Computed properties of CoNi2PdSi8 (Pmm2)

This crystal was derived from CoNi3Si8 (Pmmm; itself made from NiSi2 by substitution) by replacing 33.3% of the Ni by Pd in an ordered pattern.

Method
r2SCAN: meta-GGA DFT (VASP), gave the structure
PBEsol: plane-wave DFT (VASP), relaxed for itself
SevenNet-0: machine-learned potential, relaxed for itself
LDA: plane-wave DFT (Quantum ESPRESSO), at the r2SCAN geometry

Computing times, on virtual CPUs of a shared AMD EPYC server
Method | k-points | One run
r2SCAN (VASP) | 9×6×5 | not given
r2SCAN (GPAW) | 9×6×5 | 7.3 min on 8 CPUs
PBEsol (VASP) | 9×6×5 | not given
LDA (Quantum ESPRESSO) | 9×6×5 | not given
LAK (VASP) | 9×6×5 | not given
SevenNet-0 | n/a | under 1 s on 1 CPU
One run is the wall time to compute the 12-atom cell from scratch, at fixed geometry with those k-points, plus any analysis of its bands, orbitals and charges, which differs between methods.

The properties listed below are for a state with no moment on Co or Ni. The density of states is a broadened average over interpolated bands, and can be 20% or more from the value at the Fermi level itself.

Structure
The crystal is orthorhombic (Pmm2). Its primitive cell in extended XYZ format, in Å:
12
Lattice="-3.8336 0 0 0 -5.4861 0 0 0 7.6878" pbc="T T T"
Si -1.917 -3.985 5.808
Si -1.917 -1.501 5.808
Si 0 -1.421 3.746
Si 0 -4.065 3.746
Si -1.917 -4.136 1.902
Si -1.917 -1.35 1.902
Si 0 -1.43 0.078
Si 0 -4.056 0.078
Co -1.917 -2.743 0.07
Pd 0 0 5.734
Ni -1.917 -2.743 3.803
Ni 0 0 1.919

Properties
Property | Method and value
Formation energy (eV/atom) | r2SCAN gives −0.331, PBEsol gives −0.455, SevenNet-0 gives −0.378
Volume per atom (Å³) | r2SCAN gives 13.47, PBEsol gives 13.49, SevenNet-0 gives 13.92
Bulk modulus (GPa) | SevenNet-0 gives 148
Density of states within 0.4 eV of E_F (states/eV per atom) | r2SCAN gives 0.19, PBEsol gives 0.23, LDA gives 0.23

It has no band gap in r2SCAN. The tight-binding model GFN1-xTB has no result, as it relaxes the crystal to another structure.

Stability
At 0 K, SevenNet-0 finds no imaginary vibration in a supercell of 48 atoms. Its r2SCAN energy of mixing from CoNi3Si8 and CoPd3Si8 in the Pmmm structure is +14 meV/atom.